Orthorhombic BaSrAg2BiSb from first principles

BaSrAg2BiSb was built from Ba2Ag2AsSb (P-6m2) by replacing 50% of the Ba by Sr in an ordered pattern, then replacing As by Bi.

We optimised the atoms and lattice with plane-wave r2SCAN in VASP, keeping the symmetry. We then ran optPBE-vdW (VASP) on the result. For comparison we relaxed it with PBEsol (VASP) and the machine-learned potential SevenNet-0.

Computing times, on virtual CPUs of a shared Intel Xeon server
Method | k-points | One run
r2SCAN (VASP) | 7×7×7 | not given
r2SCAN (GPAW) | 7×7×7 | 39 min on 8 CPUs
PBEsol (VASP) | 7×7×7 | not given
optPBE-vdW (VASP) | 7×7×7 | not given
SevenNet-0 | n/a | under 1 s on 1 CPU
One run is the wall time to compute the 12-atom cell from scratch, at fixed geometry with those k-points, plus any analysis of its bands, orbitals and charges, which differs between methods.

Spin-orbit coupling is left out of the properties listed below, though the crystal holds Bi and Sb. optPBE-vdW is a nonlocal van der Waals functional whose exchange was fitted to molecular dimers. optPBE-vdW typically makes a semiconductor's gap 1.0 eV too narrow. The density of states is a broadened average over interpolated bands, and can be 20% or more from the value at the Fermi level itself.

data_BaSrAg2BiSb
_symmetry_space_group_name_H-M 'Imm2'
_symmetry_Int_Tables_number 44
_cell_length_a 4.884
_cell_length_b 18.07
_cell_length_c 8.458
_cell_angle_alpha 90
_cell_angle_beta 90
_cell_angle_gamma 90
loop_
_atom_site_label
_atom_site_fract_x
_atom_site_fract_y
_atom_site_fract_z
Bi1 0 0.2486 0.334
Ag1 0 0.2499 0.6673
Ag2 0 0 0.3353
Ag3 0 0.5 0.3307
Sb1 0.5 0 0.1714
Sb2 0 0 0.6626
Sr1 0 0.3768 0.9986
Ba1 0 0.1239 0.0002

At 0 K, SevenNet-0 finds no imaginary vibration in a supercell of 48 atoms.

Band gap (eV): r2SCAN gives 0.02, PBEsol gives 0.00, optPBE-vdW gives 0.00
Formation energy (eV/atom): r2SCAN gives −0.824, PBEsol gives −0.704, SevenNet-0 gives −0.713
Volume per atom (Å³): r2SCAN gives 31.11, PBEsol gives 29.76, SevenNet-0 gives 32.00
Bulk modulus (GPa): SevenNet-0 gives 36
Density of states within 0.4 eV of E_F (states/eV per atom): PBEsol gives 0.13, optPBE-vdW gives 0.12

The r2SCAN gap is so narrow that the bands may be crossed or inverted.